Relaxed structures: Au

The outermost plane of Au on both faces of a (110) film of Au was replaced by Ni, Cu or Ag. The film has 6 atoms in its cell. They relaxed, at the in-plane lattice that an earlier step gave it.

A (110) film of Au, about 9 Å thick, relaxed in PBEsol (GPAW) (doubtful):
6
Lattice="2.9023 0 0 0 4.1044 0 0 0 20.2136" pbc="T T F"
Au 1.451 2.052 6.586
Au 0 0 7.849
Au 1.451 2.052 9.426
Au 0 0 10.787
Au 1.451 2.052 12.365
Au 0 0 13.628

A (110) film of Au, about 9 Å thick, with Ni for the outermost Au, spin-polarized, relaxed in PBEsol (GPAW) (doubtful):
6
Lattice="2.9023 0 0 0 4.1044 0 0 0 20.0434" pbc="T T F"
Ni 1.451 2.052 6.9
Au 0 0 7.591
Au 1.451 2.052 9.378
Au 0 0 10.665
Au 1.451 2.052 12.452
Ni 0 0 13.143

A (110) film of Au, about 9 Å thick, with Cu for the outermost Au, relaxed in PBEsol (GPAW) (doubtful):
6
Lattice="2.9023 0 0 0 4.1044 0 0 0 20.0434" pbc="T T F"
Cu 1.451 2.052 6.829
Au 0 0 7.633
Au 1.451 2.052 9.361
Au 0 0 10.683
Au 1.451 2.052 12.41
Cu 0 0 13.214

A (110) film of Au, about 9 Å thick, with Ag for the outermost Au, relaxed in PBEsol (GPAW) (doubtful):
6
Lattice="2.9023 0 0 0 4.1044 0 0 0 20.0434" pbc="T T F"
Ag 1.451 2.052 6.519
Au 0 0 7.759
Au 1.451 2.052 9.328
Au 0 0 10.715
Au 1.451 2.052 12.285
Ag 0 0 13.524
